Relaxed structures: ZrV2O7

In ZrV2O7, one Zr atom in 4 was replaced by Ga, Sb or W. All runs used one cell of 40 atoms, in which the atoms and the lattice relaxed.

Ga substituting for Zr in ZrV2O7 (Pa-3), 1 in 4, spin-polarized, relaxed in r2SCAN:
{"group": "R-3", "cell": {"a": 12.467, "c": 15.263}, "sites": [["Ga", "3a", 0, 0, 0], ["O", "3b", 0, 0, 0.5], ["O", "9d", 0, 0.5, 0.5], ["O", "18f", 0.0076, 0.8766, 0.0738], ["O", "18f", 0.0077, 0.6848, 0.3874], ["O", "18f", 0.035, 0.5799, 0.8761], ["O", "18f", 0.0492, 0.1448, 0.3495], ["V", "6c", 0, 0, 0.3851], ["V", "18f", 0.0141, 0.2512, 0.875], ["Zr", "9e", 0, 0.5, 0]]}

Sb substituting for Zr in ZrV2O7 (Pa-3), 1 in 4, relaxed in r2SCAN:
{"group": "R-3", "cell": {"a": 12.525, "c": 15.374}, "sites": [["O", "3b", 0, 0, 0.5], ["O", "9d", 0, 0.5, 0.5], ["O", "18f", 0.0058, 0.6535, 0.0573], ["O", "18f", 0.0203, 0.8807, 0.0756], ["O", "18f", 0.03, 0.5843, 0.8788], ["O", "18f", 0.0547, 0.1448, 0.3493], ["Sb", "3a", 0, 0, 0], ["V", "6c", 0, 0, 0.3856], ["V", "18f", 0.0139, 0.2541, 0.8728], ["Zr", "9e", 0, 0.5, 0]]}

Sb substituting for Zr in ZrV2O7 (Pa-3), 1 in 4, relaxed in PBEsol:
{"group": "R-3", "cell": {"a": 12.552, "c": 15.401}, "sites": [["O", "3b", 0, 0, 0.5], ["O", "9d", 0, 0.5, 0.5], ["O", "18f", 0.0042, 0.6507, 0.059], ["O", "18f", 0.0203, 0.8784, 0.0766], ["O", "18f", 0.0296, 0.5857, 0.8801], ["O", "18f", 0.0581, 0.1453, 0.35], ["Sb", "3a", 0, 0, 0], ["V", "6c", 0, 0, 0.3859], ["V", "18f", 0.0143, 0.2555, 0.872], ["Zr", "9e", 0, 0.5, 0]]}

W substituting for Zr in ZrV2O7 (Pa-3), 1 in 4, spin-polarized, relaxed in r2SCAN:
{"group": "R-3", "cell": {"a": 12.511, "c": 15.282}, "sites": [["O", "3b", 0, 0, 0.5], ["O", "9d", 0, 0.5, 0.5], ["O", "18f", 0.0029, 0.8764, 0.0728], ["O", "18f", 0.009, 0.6577, 0.0542], ["O", "18f", 0.0348, 0.5803, 0.8762], ["O", "18f", 0.0513, 0.145, 0.3497], ["V", "6c", 0, 0, 0.3852], ["V", "18f", 0.0146, 0.2538, 0.8742], ["W", "3a", 0, 0, 0], ["Zr", "9e", 0, 0.5, 0]]}

W substituting for Zr in ZrV2O7 (Pa-3), 1 in 4, spin-polarized, relaxed in PBEsol:
{"group": "R-3", "cell": {"a": 12.515, "c": 15.273}, "sites": [["O", "3b", 0, 0, 0.5], ["O", "9d", 0, 0.5, 0.5], ["O", "18f", 0.0024, 0.8759, 0.0726], ["O", "18f", 0.0077, 0.6561, 0.055], ["O", "18f", 0.0354, 0.5812, 0.8768], ["O", "18f", 0.0536, 0.1456, 0.3501], ["V", "6c", 0, 0, 0.3854], ["V", "18f", 0.015, 0.254, 0.874], ["W", "3a", 0, 0, 0], ["Zr", "9e", 0, 0.5, 0]]}
